TiInF6 (R-3m)

TiInF6 was built from RuAuF6 (R-3m) by replacing Au by In, then replacing Ru by Ti.

PBEsol: plane-wave DFT (our DFT code), gave the structure
SevenNet-l3i5: machine-learned potential, relaxed for itself
r2SCAN: meta-GGA DFT (our DFT code), relaxed for itself
HSE06: hybrid DFT (our DFT code), relaxed for itself

Computing times, on virtual CPUs of a shared AMD EPYC server
Method | k-points | One run
PBEsol (our DFT code) | 8×8×8 | 40 s on 1 CPU
r2SCAN (our DFT code) | 8×8×8 | 31 s on 1 CPU
HSE06 (our DFT code) | 8×8×8 | 50 s on 8 CPUs
HISS (our DFT code) | 8×8×8 | 52 s on 8 CPUs
SevenNet-l3i5 | n/a | under 1 s on 1 CPU
One run is the wall time to compute the 8-atom cell from scratch, at fixed geometry with those k-points, plus any analysis of its bands, orbitals and charges, which differs between methods.

A machine-learned potential finds that this structure, once disturbed, distorts and gains at least 180 meV per atom. PBEsol often misses the gap of magnetic compounds like this one. HSE06 tends to make a metal's bands too wide and its moments too large, so a GGA is often nearer to measurement. The density of states is a broadened average over interpolated bands, and can be 20% or more from the value at the Fermi level itself. The spins were started parallel, and another order may lie lower.

The crystal is trigonal, R-3m (No. 166, hexagonal axes), with a = 7.004 Å, c = 6.924 Å. Its sites are F 18h (0.2107, 0.4215, 0.003); Ti 3b (0, 0, 1/2); In 3a (0, 0, 0).

Property | PBEsol | SevenNet-l3i5 | r2SCAN | HSE06
Formation energy (eV/atom) | −2.774 | n/a | −3.035 | −2.893
Spin moment per atom (μB) | 0.06 | n/a | 0.11 | 0.12
Volume per atom (Å³) | 12.26 | 13.20 | 12.33 | 12.70
Density of states at E_F (states/eV per atom) | 0.32 | n/a | 0.10 | n/a
Highest phonon at Γ (cm⁻¹) | 604 | 593 | 618 | n/a

It has no band gap in PBEsol, and the states at the Fermi level are mainly In s and F p. In VASP, PBEsol gives a spin moment per atom of 0.00 μB and a density of states at E_F of 0.39 states/eV per atom.

At 0 K, PBEsol finds it unstable against strain.